Relaxed structures from a DFT study of interstitial Cu in MgAl2O4 (Fd-3m)

They can include metastable forms and reference structures, such as a clean host or a free molecule. Learned potentials proposed many of the starting structures, and made any amorphous part.

A periodic cell (Al24CuMg12O48, charge +2, net moment 1 μB), relaxed in DD-RSH-CAM:
85
Lattice="-8.0847 -4.0424 4.0424 -4.0424 4.0424 8.0847 -4.0424 8.0847 -4.0424" pbc="T T T"
Al -4.054 6.016 -1.988
Al -6.062 8.016 -2.04
O -5.966 6.146 -1.861
O -10.006 3.907 -0.074
O -4.2 6.165 -0.066
O -6.069 7.988 -0.066
Al -2.005 1.97 -0.008
Al -8.103 3.999 0.042
Al -6.075 5.987 0.032
O -3.906 1.85 0.123
O -6.199 4.115 0.132
O -8 5.97 0.141
Cu -7.951 8.23 0.378
Mg -6.21 9.932 0.362
Mg -7.064 0.97 1.016
Mg -11.132 4.998 1.057
O -10.237 1.863 1.949
O -7.985 4.119 1.934
O -6.202 5.895 1.925
O -3.932 0.062 1.957
O -2.118 1.864 1.992
Al -4.053 2.005 1.974
Al -6.069 4.002 2.03
O -8.163 -0.173 2.145
O -5.931 2.092 2.145
O -4.162 3.884 2.127
Al -8.105 5.977 2.112
Al -10.087 8.046 2.087
O -12.276 3.891 2.193
O -10.038 6.125 2.199
O -8.225 7.861 2.217
Mg -5.129 -1.206 2.868
Mg -9.105 2.992 3.049
Mg -5.09 7.055 3.024
O -8.173 -1.938 3.945
O -4.089 2.081 3.9
O -5.934 3.874 3.937
O -9.984 -0.166 3.952
Al -8.109 -0.037 4.001
Al -6.059 2.006 4.041
Al -4.058 4.032 4.024
O -8.211 6.122 3.991
O -10.023 7.924 3.966
O -7.924 1.845 4.115
Al -12.107 3.987 4.081
Al -10.097 6.029 4.084
Al -8.076 8.045 4.088
O -5.916 0.08 4.174
O -10.243 4.136 4.173
O -12.185 5.915 4.183
O -6.18 8.154 4.203
O -7.982 9.952 4.205
Mg -11.135 0.973 5.051
Mg -7.057 5.006 5.075
Mg -11.114 9.056 5.091
O -7.873 0.116 5.845
O -6.155 1.88 5.942
O -3.935 4.106 5.931
Al -8.048 2.009 6.038
O -12.014 4.121 5.969
O -10.248 5.921 5.96
O -7.975 8.158 5.992
Al -10.113 4.002 6.078
Al -14.157 8.041 6.128
Al -6.07 8.044 6.079
O -9.964 2.068 6.162
O -8.198 3.879 6.179
Al -12.111 6.037 6.153
O -5.936 6.136 6.191
O -14.012 6.169 6.241
O -12.245 7.961 6.233
Mg -8.945 -0.927 6.887
Mg -5.022 2.973 7.074
Mg -9.103 7.027 7.094
Al -10.107 1.966 8.037
O -8.197 2.069 7.961
O -9.979 3.872 7.975
O -12.245 6.146 8.021
Al -8.081 3.987 8.076
Al -14.166 6.013 8.116
O -10.205 -0.091 8.176
O -12.002 1.848 8.156
O -6.171 4.114 8.218
O -10.256 1.795 9.905
Al -12.148 1.957 10.084

A periodic cell (Al24CuMg12O48, charge +2, atomic moments summing to 1 μB), relaxed in r2SCAN:
85
Lattice="-8.0847 -4.0424 4.0424 -4.0424 4.0424 8.0847 -4.0424 8.0847 -4.0424" pbc="T T T"
Al -4.053 6.011 -1.985
Al -6.06 8.012 -2.04
O -5.971 6.138 -1.864
O -10.015 3.901 -0.072
O -4.192 6.155 -0.065
O -6.057 7.969 -0.054
Al -2 1.974 0.001
Al -8.105 3.989 0.039
Al -6.077 5.979 0.031
O -3.906 1.852 0.124
O -6.194 4.101 0.125
O -8.01 5.931 0.131
Mg -6.236 9.923 0.35
Cu -7.943 8.231 0.368
Mg -7.064 0.967 1.014
Mg -11.131 4.993 1.057
O -7.99 4.106 1.938
O -6.202 5.899 1.924
O -3.932 0.063 1.977
O -10.233 1.866 1.956
O -2.115 1.866 2.013
Al -4.06 2.012 1.978
Al -6.074 4.001 2.026
O -8.16 -0.167 2.142
O -5.94 2.089 2.139
O -4.16 3.897 2.117
Al -8.107 5.972 2.095
Al -10.085 8.056 2.08
O -12.272 3.895 2.194
O -10.041 6.129 2.184
O -8.21 7.872 2.197
Mg -5.122 -1.209 2.887
Mg -5.094 7.055 3.021
Mg -9.104 2.989 3.052
O -4.108 2.111 3.903
O -5.949 3.895 3.936
O -8.164 -1.943 3.952
O -9.982 -0.162 3.963
Al -8.092 -0.032 4.004
Al -6.054 2.021 4.042
Al -4.067 4.043 4.022
O -8.21 6.128 3.983
O -10.017 7.934 3.962
O -7.926 1.856 4.114
Al -12.101 3.98 4.085
Al -10.107 6.031 4.078
Al -8.072 8.045 4.095
O -5.943 0.077 4.166
O -10.233 4.132 4.167
O -12.176 5.919 4.176
O -6.176 8.146 4.2
O -7.99 9.953 4.203
Mg -11.129 0.976 5.05
Mg -7.061 5.019 5.071
Mg -11.113 9.052 5.092
O -7.872 0.125 5.852
O -6.145 1.889 5.944
O -3.943 4.107 5.933
Al -8.045 2.015 6.038
O -12.014 4.115 5.974
O -10.242 5.925 5.963
O -7.98 8.15 6.001
Al -10.107 4.004 6.079
Al -12.115 6.031 6.148
Al -14.164 8.037 6.124
Al -6.067 8.044 6.085
O -9.964 2.069 6.157
O -8.19 3.892 6.175
O -14.03 6.149 6.236
O -5.941 6.134 6.192
O -12.248 7.953 6.218
Mg -8.94 -0.922 6.895
Mg -5.019 2.976 7.076
Mg -9.101 7.019 7.098
Al -10.106 1.961 8.041
O -8.188 2.067 7.968
O -9.978 3.879 7.982
O -12.245 6.134 8.022
Al -8.078 3.988 8.075
Al -14.168 6.009 8.115
O -10.2 -0.08 8.17
O -12.008 1.862 8.151
O -6.164 4.11 8.218
O -10.254 1.8 9.912
Al -12.146 1.963 10.085
